Relaxed structures: CdSe

In CdSe, every Cd atom was replaced by Hg or Pb. Each began in the structure of CdSe, and the atoms and the lattice relaxed within its symmetry.

CdSe (R3m), relaxed in revTPSS (VASP):
{"group": "R3m", "cell": {"a": 4.359, "c": 31.923}, "sites": [["Cd", "3a", 0, 0, 0.0001], ["Cd", "3a", 0, 0, 0.5557], ["Cd", "3a", 0, 0, 0.778], ["Se", "3a", 0, 0, 0.472], ["Se", "3a", 0, 0, 0.6943], ["Se", "3a", 0, 0, 0.9164]]}

PbSe (R3m), relaxed in r2SCAN (VASP):
{"group": "R3m", "cell": {"a": 5.178, "c": 27.578}, "sites": [["Pb", "3a", 0, 0, 0.0131], ["Pb", "3a", 0, 0, 0.5653], ["Pb", "3a", 0, 0, 0.788], ["Se", "3a", 0, 0, 0.4583], ["Se", "3a", 0, 0, 0.6825], ["Se", "3a", 0, 0, 0.9093]]}

PbSe (R3m), relaxed in PBEsol (VASP):
{"group": "R3m", "cell": {"a": 5.12, "c": 27.071}, "sites": [["Pb", "3a", 0, 0, 0.2108], ["Pb", "3a", 0, 0, 0.4344], ["Pb", "3a", 0, 0, 0.9852], ["Se", "3a", 0, 0, 0.0915], ["Se", "3a", 0, 0, 0.318], ["Se", "3a", 0, 0, 0.5436]]}

PbSe (R3m), relaxed in N12 (VASP):
{"group": "R3m", "cell": {"a": 5.147, "c": 27.793}, "sites": [["Pb", "3a", 0, 0, 0.2122], ["Pb", "3a", 0, 0, 0.435], ["Pb", "3a", 0, 0, 0.989], ["Se", "3a", 0, 0, 0.0913], ["Se", "3a", 0, 0, 0.3164], ["Se", "3a", 0, 0, 0.5396]]}

PbSe (R3m), relaxed in revTPSS (VASP):
{"group": "R3m", "cell": {"a": 5.166, "c": 27.036}, "sites": [["Pb", "3a", 0, 0, 0.0167], ["Pb", "3a", 0, 0, 0.5657], ["Pb", "3a", 0, 0, 0.7894], ["Se", "3a", 0, 0, 0.4544], ["Se", "3a", 0, 0, 0.6811], ["Se", "3a", 0, 0, 0.9092]]}

HgSe (R3m), held on the lattice of CdSe, relaxed in r2SCAN (VASP):
{"group": "R3m", "cell": {"a": 4.342, "c": 31.884}, "sites": [["Hg", "3a", 0, 0, 0.2222], ["Hg", "3a", 0, 0, 0.4444], ["Hg", "3a", 0, 0, 0.9999], ["Se", "3a", 0, 0, 0.0834], ["Se", "3a", 0, 0, 0.3056], ["Se", "3a", 0, 0, 0.528]]}

HgSe (R3m), held on the lattice of CdSe, relaxed in PBEsol (VASP):
{"group": "R3m", "cell": {"a": 4.308, "c": 31.64}, "sites": [["Hg", "3a", 0, 0, 0.2222], ["Hg", "3a", 0, 0, 0.4444], ["Hg", "3a", 0, 0, 0.9999], ["Se", "3a", 0, 0, 0.0834], ["Se", "3a", 0, 0, 0.3056], ["Se", "3a", 0, 0, 0.528]]}

HgSe (R3m), held on the lattice of CdSe, relaxed in N12 (VASP):
{"group": "R3m", "cell": {"a": 4.319, "c": 31.731}, "sites": [["Hg", "3a", 0, 0, 0.0001], ["Hg", "3a", 0, 0, 0.5557], ["Hg", "3a", 0, 0, 0.7777], ["Se", "3a", 0, 0, 0.4721], ["Se", "3a", 0, 0, 0.6944], ["Se", "3a", 0, 0, 0.9166]]}
